Relaxed structures: Ti2VO6

Films of Ti2VO6 were cut with (001), (010) or (100) faces. Each has the bulk's composition, and bare surfaces. Indices refer to the conventional cell of the ordered crystal (Pnnm). The in-plane lattice was held at the bulk's, and all atoms relaxed.

Ti2VO6 (Pnnm), spin-polarized, relaxed in PBEsol:
{"group": "Pnnm", "cell": {"a": 4.658, "b": 4.942, "c": 8.298}, "sites": [["O", "4g", 0.1922, 0.1763, 0], ["O", "8h", 0.2306, 0.6629, 0.1695], ["Ti", "4e", 0, 0, 0.1896], ["V", "2c", 0, 0.5, 0]]}

Ti2VO6 (Pnnm), spin-polarized, relaxed in r2SCAN:
{"group": "Pnnm", "cell": {"a": 4.662, "b": 4.955, "c": 8.398}, "sites": [["O", "4g", 0.1874, 0.1802, 0], ["O", "8h", 0.2341, 0.6663, 0.171], ["Ti", "4e", 0, 0, 0.1933], ["V", "2c", 0, 0.5, 0]]}

The (001) surface of Ti2VO6 (Pnnm), 12.4 Å film, spin-polarized, relaxed in HSE06:
27
Lattice="4.6691 0 0 0 4.9431 0 0 0 24.444" pbc="T T F"
O 1.452 0.924 6.533
O 3.217 4.019 6.533
Ti 2.335 2.472 6.847
V 2.335 0 7.829
O 3.3 1.619 8.097
O 1.369 3.325 8.097
O 1.259 0.823 9.446
O 3.41 4.121 9.446
Ti 2.335 2.472 9.75
Ti 0 0 10.549
O 3.574 1.635 10.806
O 1.095 3.308 10.806
O 0.855 0.896 12.222
V 0 2.472 12.222
O 3.814 4.047 12.222
O 3.574 1.635 13.637
O 1.095 3.308 13.637
Ti 0 0 13.895
Ti 2.335 2.472 14.694
O 1.259 0.823 14.998
O 3.41 4.121 14.998
O 3.3 1.619 16.347
O 1.369 3.325 16.347
V 2.335 0 16.615
Ti 2.335 2.472 17.597
O 1.452 0.924 17.911
O 3.217 4.019 17.911

The (001) surface of Ti2VO6 (Pnnm), 12.4 Å film, spin-polarized, relaxed in PBEsol:
27
Lattice="4.6577 0 0 0 4.9419 0 0 0 24.444" pbc="T T F"
O 1.405 0.904 6.578
O 3.253 4.038 6.578
Ti 2.329 2.471 6.867
V 2.329 0 7.838
O 3.318 1.607 8.097
O 1.34 3.335 8.097
O 1.26 0.819 9.443
O 3.398 4.123 9.443
Ti 2.329 2.471 9.745
Ti 0 0 10.57
O 3.567 1.641 10.825
O 1.09 3.301 10.825
O 0.877 0.884 12.222
V 0 2.471 12.222
O 3.781 4.058 12.222
O 3.567 1.641 13.619
O 1.09 3.301 13.619
Ti 0 0 13.874
Ti 2.329 2.471 14.699
O 1.26 0.819 15.001
O 3.398 4.123 15.001
O 3.318 1.607 16.347
O 1.34 3.335 16.347
V 2.329 0 16.606
Ti 2.329 2.471 17.577
O 1.405 0.904 17.866
O 3.253 4.038 17.866

The (001) surface of Ti2VO6 (Pnnm), 12.4 Å film, spin-polarized, relaxed in r2SCAN:
27
Lattice="4.6619 0 0 0 4.9551 0 0 0 24.444" pbc="T T F"
O 1.428 0.919 6.519
O 3.234 4.036 6.519
Ti 2.331 2.478 6.826
V 2.331 0 7.807
O 3.313 1.622 8.075
O 1.349 3.334 8.075
O 1.256 0.824 9.427
O 3.405 4.131 9.427
Ti 2.331 2.478 9.731
Ti 0 0 10.545
O 3.566 1.638 10.807
O 1.096 3.317 10.807
O 0.871 0.897 12.222
V 0 2.478 12.222
O 3.791 4.058 12.222
O 3.566 1.638 13.637
O 1.096 3.317 13.637
Ti 0 0 13.899
Ti 2.331 2.478 14.713
O 1.256 0.824 15.017
O 3.405 4.131 15.017
O 3.313 1.622 16.369
O 1.349 3.334 16.369
V 2.331 0 16.636
Ti 2.331 2.478 17.618
O 1.428 0.919 17.925
O 3.234 4.036 17.925

The (010) surface of Ti2VO6 (Pnnm), 9.9 Å film, spin-polarized, relaxed in HSE06:
36
Lattice="8.3576 0 0 0 4.6691 0 0 0 22.1553" pbc="T T F"
O 0 0.341 6.496
O 2.801 1.133 6.561
O 5.557 1.133 6.561
Ti 1.588 0.187 7.416
Ti 6.77 0.187 7.416
V 4.179 2.065 7.407
O 2.707 3.365 8.047
O 5.65 3.365 8.047
O 0 3.686 8.542
O 4.179 1.398 8.907
O 1.402 1.162 9.009
O 6.956 1.162 9.009
Ti 2.521 2.578 9.785
Ti 5.836 2.578 9.785
V 0 0.038 9.852
O 4.179 3.244 10.546
O 1.475 3.698 10.734
O 6.883 3.698 10.734
O 2.704 1.363 11.421
O 5.654 1.363 11.421
O 0 0.91 11.609
V 4.179 2.373 12.303
Ti 1.657 0.243 12.371
Ti 6.7 0.243 12.371
O 2.777 3.497 13.146
O 5.581 3.497 13.146
O 0 3.732 13.248
O 4.179 1.351 13.613
O 1.471 1.031 14.108
O 6.886 1.031 14.108
Ti 2.591 2.521 14.739
Ti 5.767 2.521 14.739
V 0 4.4 14.748
O 1.378 3.467 15.594
O 6.979 3.467 15.594
O 4.179 2.675 15.659

The (010) surface of Ti2VO6 (Pnnm), 9.9 Å film, spin-polarized, relaxed in PBEsol:
36
Lattice="8.2977 0 0 0 4.6577 0 0 0 22.1553" pbc="T T F"
O 0 0.38 6.448
O 2.811 1.134 6.632
O 5.487 1.134 6.632
V 4.149 1.982 7.421
Ti 1.508 0.124 7.48
Ti 6.789 0.124 7.48
O 2.731 3.343 8.032
O 5.567 3.343 8.032
O 0 3.7 8.462
O 1.379 1.17 9.022
O 6.919 1.17 9.022
O 4.149 1.359 8.973
Ti 2.522 2.576 9.791
Ti 5.776 2.576 9.791
V 0 0.085 9.902
O 4.149 3.314 10.545
O 1.439 3.709 10.725
O 6.859 3.709 10.725
O 2.71 1.38 11.43
O 5.588 1.38 11.43
O 0 0.985 11.611
V 4.149 2.414 12.253
Ti 1.627 0.247 12.365
Ti 6.671 0.247 12.365
O 2.77 3.499 13.133
O 5.528 3.499 13.133
O 0 3.688 13.182
O 4.149 1.371 13.693
O 1.418 1.014 14.124
O 6.879 1.014 14.124
Ti 2.64 2.453 14.675
Ti 5.657 2.453 14.675
V 0 4.311 14.734
O 1.338 3.463 15.523
O 6.96 3.463 15.523
O 4.149 2.709 15.707

The (010) surface of Ti2VO6 (Pnnm), 9.9 Å film, spin-polarized, relaxed in r2SCAN:
36
Lattice="8.3977 0 0 0 4.6619 0 0 0 22.1553" pbc="T T F"
O 0 0.347 6.473
O 2.823 1.137 6.558
O 5.575 1.137 6.558
Ti 1.587 0.179 7.412
Ti 6.811 0.179 7.412
V 4.199 2.05 7.399
O 2.727 3.362 8.041
O 5.671 3.362 8.041
O 0 3.672 8.521
O 4.199 1.39 8.924
O 1.404 1.163 9.007
O 6.994 1.163 9.007
Ti 2.542 2.572 9.784
Ti 5.856 2.572 9.784
V 0 0.037 9.854
O 4.199 3.266 10.559
O 1.469 3.688 10.735
O 6.929 3.688 10.735
O 2.73 1.357 11.42
O 5.668 1.357 11.42
O 0 0.935 11.596
V 4.199 2.368 12.301
Ti 1.657 0.241 12.371
Ti 6.74 0.241 12.371
O 2.795 3.494 13.148
O 5.603 3.494 13.148
O 0 3.721 13.231
O 4.199 1.341 13.634
O 1.472 1.031 14.115
O 6.926 1.031 14.115
Ti 2.612 2.51 14.743
Ti 5.786 2.51 14.743
V 0 4.381 14.756
O 1.376 3.468 15.598
O 7.021 3.468 15.598
O 4.199 2.678 15.682

The (100) surface of Ti2VO6 (Pnnm), 9.3 Å film, spin-polarized, relaxed in HSE06:
36
Lattice="4.9431 0 0 0 8.3576 0 0 0 22.1352" pbc="T T F"
O 3.988 2.881 6.559
O 1.549 4.179 6.611
O 3.988 5.477 6.559
V 4.866 4.179 7.193
Ti 2.525 2.707 7.867
Ti 2.525 5.65 7.867
O 0.811 2.738 8.545
O 0.811 5.62 8.545
O 3.358 4.179 8.616
O 3.31 1.423 8.789
O 3.31 6.934 8.789
O 0.84 0 8.971
V 2.497 0 9.939
Ti 0.084 1.528 9.932
Ti 0.084 6.829 9.932
O 4.194 0 10.801
O 1.639 1.483 10.985
O 1.639 6.875 10.985
O 4.11 2.696 11.15
O 4.11 5.662 11.15
O 1.722 4.179 11.334
Ti 2.556 2.65 12.203
V 0.025 4.179 12.196
Ti 2.556 5.707 12.203
O 3.311 4.179 13.164
O 0.838 2.755 13.346
O 0.838 5.602 13.346
O 0.887 0 13.519
O 3.283 1.441 13.59
O 3.283 6.917 13.59
Ti 0.054 1.471 14.268
Ti 0.054 6.886 14.268
V 2.394 0 14.942
O 4.02 0 15.525
O 1.516 1.298 15.576
O 1.516 7.06 15.576

The (100) surface of Ti2VO6 (Pnnm), 9.3 Å film, spin-polarized, relaxed in PBEsol:
36
Lattice="4.9419 0 0 0 8.2977 0 0 0 22.1352" pbc="T T F"
O 3.959 2.833 6.56
O 1.585 4.149 6.641
O 3.959 5.465 6.56
V 4.873 4.149 7.244
Ti 2.542 2.706 7.826
Ti 2.542 5.592 7.826
O 0.784 2.71 8.552
O 3.375 4.149 8.648
O 0.784 5.587 8.552
O 3.289 1.373 8.827
O 3.289 6.924 8.827
O 0.884 0 8.986
Ti 0.068 1.55 9.898
Ti 0.068 6.748 9.898
V 2.509 0 9.954
O 4.144 0 10.818
O 1.676 1.426 10.986
O 1.676 6.872 10.986
O 4.147 2.723 11.149
O 4.147 5.574 11.149
O 1.673 4.149 11.318
Ti 2.539 2.599 12.237
V 0.038 4.149 12.181
Ti 2.539 5.698 12.237
O 3.355 4.149 13.149
O 0.819 2.775 13.308
O 0.819 5.522 13.308
O 0.904 0 13.487
O 3.255 1.438 13.583
O 3.255 6.859 13.583
Ti 0.071 1.443 14.309
Ti 0.071 6.855 14.309
V 2.402 0 14.892
O 4.056 0 15.495
O 1.488 1.316 15.576
O 1.488 6.981 15.576

The (100) surface of Ti2VO6 (Pnnm), 9.3 Å film, spin-polarized, relaxed in r2SCAN:
36
Lattice="4.9551 0 0 0 8.3977 0 0 0 22.1352" pbc="T T F"
O 3.991 2.888 6.565
O 1.564 4.199 6.62
O 3.991 5.51 6.565
V 4.884 4.199 7.215
Ti 2.537 2.727 7.863
Ti 2.537 5.671 7.863
O 0.803 2.754 8.556
O 3.37 4.199 8.641
O 0.803 5.643 8.556
O 3.304 1.415 8.807
O 3.304 6.982 8.807
O 0.855 0 8.972
V 2.508 0 9.941
Ti 0.081 1.546 9.927
Ti 0.081 6.852 9.927
O 4.188 0 10.812
O 1.659 1.467 10.995
O 1.659 6.93 10.995
O 4.136 2.731 11.14
O 4.136 5.666 11.14
O 1.711 4.199 11.323
Ti 2.559 2.653 12.208
V 0.03 4.199 12.195
Ti 2.559 5.745 12.208
O 3.332 4.199 13.163
O 0.826 2.783 13.328
O 0.826 5.614 13.328
O 0.893 0 13.495
O 3.28 1.445 13.579
O 3.28 6.953 13.579
Ti 0.06 1.472 14.272
Ti 0.06 6.926 14.272
V 2.407 0 14.92
O 4.042 0 15.515
O 1.513 1.311 15.57
O 1.513 7.087 15.57
